Relaxed structures: BeSnAs2

A uniaxial stress strained BeSnAs2 along [110]. Positive strain is tensile. The atoms and the rest of the lattice relaxed, so that the only stress is the imposed one.

BeSnAs2 (I-42d), relaxed in PBEsol (our DFT code):
{"group": "I-42d", "cell": {"a": 5.58, "c": 11.251}, "sites": [["As", "8d", 0.1937, 0.75, 0.625], ["Be", "4b", 0, 0, 0.5], ["Sn", "4a", 0, 0, 0]]}

BeSnAs2 (I-42d), relaxed in LDA (VASP):
{"group": "I-42d", "cell": {"a": 5.548, "c": 11.185}, "sites": [["As", "8d", 0.1925, 0.75, 0.625], ["Be", "4b", 0, 0, 0.5], ["Sn", "4a", 0, 0, 0]]}

BeSnAs2 (I-42d), -0.5% uniaxial strain along [110], relaxed in PBEsol (our DFT code):
{"group": "Fdd2", "cell": {"a": 7.851, "b": 7.892, "c": 11.274}, "sites": [["As", "16b", 0.0283, 0.2217, 0.6248], ["Be", "8a", 0, 0, 0.5001], ["Sn", "8a", 0, 0, 0.0003]]}

BeSnAs2 (I-42d), +0.5% uniaxial strain along [110], relaxed in PBEsol (our DFT code):
{"group": "Fdd2", "cell": {"a": 7.89, "b": 7.93, "c": 11.228}, "sites": [["As", "16b", 0.0281, 0.222, 0.8748], ["Be", "8a", 0, 0, 0.7501], ["Sn", "8a", 0, 0, 0.2503]]}

BeSnAs2 (I-42d), +1% uniaxial strain along [110], relaxed in PBEsol (our DFT code):
{"group": "Fdd2", "cell": {"a": 7.889, "b": 7.97, "c": 11.205}, "sites": [["As", "16b", 0.028, 0.2222, 0.8747], ["Be", "8a", 0, 0, 0.7502], ["Sn", "8a", 0, 0, 0.2505]]}

BeSnAs2 (I-42d), +1% uniaxial strain along [110], relaxed in LDA (VASP):
{"group": "Fdd2", "cell": {"a": 7.844, "b": 7.924, "c": 11.137}, "sites": [["As", "16b", 0.0285, 0.2217, 0.8747], ["Be", "8a", 0, 0, 0.7502], ["Sn", "8a", 0, 0, 0.2505]]}

BeSnAs2 (I-42d), +1% uniaxial strain along [110], relaxed in r2SCAN (our DFT code):
{"group": "Fdd2", "cell": {"a": 7.935, "b": 8.016, "c": 11.251}, "sites": [["As", "16b", 0.0261, 0.224, 0.8747], ["Be", "8a", 0, 0, 0.75], ["Sn", "8a", 0, 0, 0.2506]]}

BeSnAs2 (I-42d), +1% uniaxial strain along [110], other dimensions held, relaxed in PBEsol (our DFT code):
{"group": "Fdd2", "cell": {"a": 7.891, "b": 7.97, "c": 11.251}, "sites": [["As", "16b", 0.0279, 0.2223, 0.8747], ["Be", "8a", 0, 0, 0.7501], ["Sn", "8a", 0, 0, 0.2505]]}
